Relaxed structures: BaYPdNiO5

Hydrostatic pressure was applied to BaYPdNiO5. The atoms and the lattice relaxed at each pressure.

BaYPdNiO5 (P4mm), relaxed in PBEsol (Quantum ESPRESSO):
{"group": "P4mm", "cell": {"a": 3.881, "c": 7.594}, "sites": [["Ba", "1a", 0, 0, 0.0137], ["Ni", "1b", 0.5, 0.5, 0.2731], ["O", "1b", 0.5, 0.5, 0.0228], ["O", "2c", 0, 0.5, 0.3105], ["O", "2c", 0, 0.5, 0.6745], ["Pd", "1b", 0.5, 0.5, 0.729], ["Y", "1a", 0, 0, 0.49]]}

BaYPdNiO5 (P4mm), relaxed in SOGGA (VASP):
{"group": "P4mm", "cell": {"a": 3.866, "c": 7.526}, "sites": [["Ba", "1a", 0, 0, 0.0135], ["Ni", "1b", 0.5, 0.5, 0.273], ["O", "1b", 0.5, 0.5, 0.0208], ["O", "2c", 0, 0.5, 0.3094], ["O", "2c", 0, 0.5, 0.6767], ["Pd", "1b", 0.5, 0.5, 0.7291], ["Y", "1a", 0, 0, 0.4899]]}

BaYPdNiO5 (P4mm), at 2.5 GPa, relaxed in r2SCAN (VASP):
{"group": "P4mm", "cell": {"a": 3.894, "c": 7.5}, "sites": [["Ba", "1a", 0, 0, 0.0096], ["Ni", "1b", 0.5, 0.5, 0.2757], ["O", "1b", 0.5, 0.5, 0.0234], ["O", "2c", 0, 0.5, 0.3085], ["O", "2c", 0, 0.5, 0.6784], ["Pd", "1b", 0.5, 0.5, 0.7257], ["Y", "1a", 0, 0, 0.4903]]}

BaYPdNiO5 (P4mm), at 2.5 GPa, relaxed in PBEsol (Quantum ESPRESSO):
{"group": "P4mm", "cell": {"a": 3.87, "c": 7.498}, "sites": [["Ba", "1a", 0, 0, 0.012], ["Ni", "1b", 0.5, 0.5, 0.2745], ["O", "1b", 0.5, 0.5, 0.0223], ["O", "2c", 0, 0.5, 0.3096], ["O", "2c", 0, 0.5, 0.676], ["Pd", "1b", 0.5, 0.5, 0.7289], ["Y", "1a", 0, 0, 0.4898]]}

BaYPdNiO5 (P4mm), at 2.5 GPa, relaxed in SOGGA (VASP):
{"group": "P4mm", "cell": {"a": 3.856, "c": 7.43}, "sites": [["Ba", "1a", 0, 0, 0.0116], ["Ni", "1b", 0.5, 0.5, 0.2745], ["O", "1b", 0.5, 0.5, 0.0203], ["O", "2c", 0, 0.5, 0.3085], ["O", "2c", 0, 0.5, 0.6783], ["Pd", "1b", 0.5, 0.5, 0.7287], ["Y", "1a", 0, 0, 0.4898]]}

BaYPdNiO5 (P4mm), at 5 GPa, relaxed in r2SCAN (VASP):
{"group": "P4mm", "cell": {"a": 3.884, "c": 7.411}, "sites": [["Ba", "1a", 0, 0, 0.0084], ["Ni", "1b", 0.5, 0.5, 0.277], ["O", "1b", 0.5, 0.5, 0.0225], ["O", "2c", 0, 0.5, 0.3077], ["O", "2c", 0, 0.5, 0.68], ["Pd", "1b", 0.5, 0.5, 0.7251], ["Y", "1a", 0, 0, 0.4904]]}

BaYPdNiO5 (P4mm), at 5 GPa, relaxed in PBEsol (Quantum ESPRESSO):
{"group": "P4mm", "cell": {"a": 3.86, "c": 7.407}, "sites": [["Ba", "1a", 0, 0, 0.0105], ["Ni", "1b", 0.5, 0.5, 0.2761], ["O", "1b", 0.5, 0.5, 0.0218], ["O", "2c", 0, 0.5, 0.3086], ["O", "2c", 0, 0.5, 0.6774], ["Pd", "1b", 0.5, 0.5, 0.7284], ["Y", "1a", 0, 0, 0.4897]]}

BaYPdNiO5 (P4mm), at 5 GPa, relaxed in SOGGA (VASP):
{"group": "P4mm", "cell": {"a": 3.846, "c": 7.341}, "sites": [["Ba", "1a", 0, 0, 0.0102], ["Ni", "1b", 0.5, 0.5, 0.2761], ["O", "1b", 0.5, 0.5, 0.02], ["O", "2c", 0, 0.5, 0.3076], ["O", "2c", 0, 0.5, 0.6797], ["Pd", "1b", 0.5, 0.5, 0.728], ["Y", "1a", 0, 0, 0.4897]]}

BaYPdNiO5 (P4mm), at 7.5 GPa, relaxed in r2SCAN (VASP):
{"group": "P4mm", "cell": {"a": 3.874, "c": 7.333}, "sites": [["Ba", "1a", 0, 0, 0.0075], ["Ni", "1b", 0.5, 0.5, 0.2782], ["O", "1b", 0.5, 0.5, 0.0219], ["O", "2c", 0, 0.5, 0.3069], ["O", "2c", 0, 0.5, 0.6812], ["Pd", "1b", 0.5, 0.5, 0.7245], ["Y", "1a", 0, 0, 0.4903]]}

BaYPdNiO5 (P4mm), at 7.5 GPa, relaxed in PBEsol (Quantum ESPRESSO):
{"group": "P4mm", "cell": {"a": 3.851, "c": 7.324}, "sites": [["Ba", "1a", 0, 0, 0.0092], ["Ni", "1b", 0.5, 0.5, 0.2777], ["O", "1b", 0.5, 0.5, 0.0215], ["O", "2c", 0, 0.5, 0.3078], ["O", "2c", 0, 0.5, 0.6787], ["Pd", "1b", 0.5, 0.5, 0.7277], ["Y", "1a", 0, 0, 0.4896]]}

BaYPdNiO5 (P4mm), at 7.5 GPa, relaxed in SOGGA (VASP):
{"group": "P4mm", "cell": {"a": 3.837, "c": 7.26}, "sites": [["Ba", "1a", 0, 0, 0.0092], ["Ni", "1b", 0.5, 0.5, 0.2777], ["O", "1b", 0.5, 0.5, 0.0197], ["O", "2c", 0, 0.5, 0.3067], ["O", "2c", 0, 0.5, 0.6809], ["Pd", "1b", 0.5, 0.5, 0.7272], ["Y", "1a", 0, 0, 0.4896]]}
